Relaxed structures: CdFe2Sb2P6O24

In CdFe2Sb2P6O24, a fraction x of the Fe atoms was replaced by Co. Every composition used one cell of 35 atoms with 2 of these sites, and the atoms and the lattice relaxed.

CdFe2Sb2P6O24 (R-3), spin-polarized, relaxed in PBE (VASP):
{"group": "R-3", "cell": {"a": 8.473, "c": 22.282}, "sites": [["Cd", "3a", 0, 0, 0], ["Fe", "6c", 0, 0, 0.1484], ["O", "18f", 0.0026, 0.1982, 0.1929], ["O", "18f", 0.0248, 0.8326, 0.0829], ["O", "18f", 0.0737, 0.851, 0.6953], ["O", "18f", 0.0798, 0.8613, 0.4049], ["P", "18f", 0.005, 0.7116, 0.7492], ["Sb", "6c", 0, 0, 0.3537]]}

CdFe2Sb2P6O24 (R-3), spin-polarized, relaxed in LDA (CP2K):
{"group": "R-3", "cell": {"a": 8.21, "c": 22.032}, "sites": [["Cd", "3a", 0, 0, 0], ["Fe", "6c", 0, 0, 0.147], ["O", "18f", 0.0014, 0.8024, 0.8084], ["O", "18f", 0.0407, 0.8413, 0.083], ["O", "18f", 0.0927, 0.8605, 0.6972], ["O", "18f", 0.097, 0.8685, 0.403], ["P", "18f", 0.0066, 0.7118, 0.7497], ["Sb", "6c", 0, 0, 0.3521]]}
